Computed properties of Nb4Ge4BiSb3 (I4mm)

Nb4Ge4BiSb3 was derived from NbSiSb (P4/nmm) by replacing 25% of the Sb by Bi in an ordered pattern, then replacing Si by Ge.

r2SCAN: meta-GGA DFT (VASP), gave the structure
PBEsol: plane-wave DFT (VASP), relaxed for itself
PET-OMat-S: machine-learned potential, relaxed for itself

Computing times, on virtual CPUs of a shared Intel Xeon server
Method | k-points | One run
r2SCAN (VASP) | 6×6×6 | 3.4 min on 4 CPUs
PBEsol (VASP) | 6×6×6 | 3.8 min on 2 CPUs
PET-OMat-S | n/a | under 1 s on 1 CPU
One run is the wall time to compute the 12-atom cell from scratch, at fixed geometry with those k-points, plus any analysis of its bands, orbitals and charges, which differs between methods.

The density of states is a broadened average over interpolated bands, and can be 20% or more from the value at the Fermi level itself.

data_Nb4Ge4BiSb3
_symmetry_space_group_name_H-M 'I4mm'
_symmetry_Int_Tables_number 107
_cell_length_a 5.304
_cell_length_b 5.304
_cell_length_c 16.562
_cell_angle_alpha 90
_cell_angle_beta 90
_cell_angle_gamma 90
loop_
_atom_site_label
_atom_site_fract_x
_atom_site_fract_y
_atom_site_fract_z
Ge1 0.2496 0.2496 0.2501
Nb1 0 0 0.8711
Nb2 0 0 0.3725
Nb3 0 0.5 0.1288
Bi1 0 0 0.0569
Sb1 0 0 0.5578
Sb2 0 0.5 0.4418

Property | r2SCAN | PBEsol | PET-OMat-S
Formation energy (eV/atom) | −0.310 | −0.355 | −0.270
Volume per atom (Å³) | 19.42 | 18.97 | 19.85
Bulk modulus (GPa) | n/a | n/a | 116
Density of states within 0.4 eV of E_F (states/eV per atom) | 0.26 | 0.29 | n/a

It has no band gap in r2SCAN, and the states at the Fermi level are mainly Nb d.

At 0 K, PET-OMat-S finds no imaginary vibration in a supercell of 48 atoms.